Orthorhombic Ca2AlGa7 from first principles

Ca2AlGa7 was built from CaAl4 (I4/mmm) by replacing 87.5% of the Al by Ga in an ordered pattern.

How was it computed?
PBEsol: plane-wave DFT (our DFT code), gave the structure
HSE06: hybrid DFT (our DFT code), at the PBEsol geometry
PET-MAD-S 1.6: machine-learned potential, relaxed for itself
r2SCAN: meta-GGA DFT (VASP), relaxed for itself

Computing times, on virtual CPUs of a shared Intel Xeon server
Method | k-points | One run
PBEsol (our DFT code) | 8×7×8 | 2.9 min on 1 CPU
MS-PBEl (VASP) | 8×7×8 | not given
r2SCAN (VASP) | 8×7×8 | not given
HISS (our DFT code) | 8×7×8 | 2.3 min on 16 CPUs
HSE06 (our DFT code) | 8×7×8 | 2.4 min on 16 CPUs
PET-MAD-S 1.6 | n/a | under 1 s on 1 CPU
One run is the wall time to compute the 10-atom cell from scratch, at fixed geometry with those k-points, plus any analysis of its bands, orbitals and charges, which differs between methods.

HSE06 tends to make a metal's bands too wide and its moments too large, so a GGA is often nearer to measurement. The density of states is a broadened average over interpolated bands, and can be 20% or more from the value at the Fermi level itself.

Where are the atoms?
The crystal is orthorhombic (C222). Its primitive cell in fractional coordinates:
a, b, c = 6.053, 6.053, 6.142 Å; α, β, γ = 90°, 119.52°, 90°
Ga 0 0.75 0.5
Ga 0.5 0.25 0.5
Ga 0.5 0.75 0.5
Ga 0.1125 0.4998 0.2278
Ga 0.6153 0.0002 0.2278
Ga 0.3847 0.0002 0.7722
Ga 0.8875 0.4998 0.7722
Al 0 0.25 0.5
Ca 0 0.9992 0
Ca 0.5 0.5008 0

What does the calculation predict?
Property | Method and value
Formation energy (eV/atom) | PBEsol gives −0.383, PET-MAD-S 1.6 gives −0.416, r2SCAN gives −0.412
Volume per atom (Å³) | PBEsol gives 19.58, PET-MAD-S 1.6 gives 19.88, r2SCAN gives 19.82
Density of states within 0.4 eV of E_F (states/eV per atom) | PBEsol gives 0.26, HSE06 gives 0.20, r2SCAN gives 0.22

It has no band gap in PBEsol, and the states at the Fermi level are mainly Ga p and Ga s. It has none in HISS or HSE06 either.

What is known of its stability?
At 0 K, PBEsol finds it unstable against strain. Its PBEsol energy of mixing from CaAl4 and CaGa4 in the I4/mmm structure is −14 meV/atom.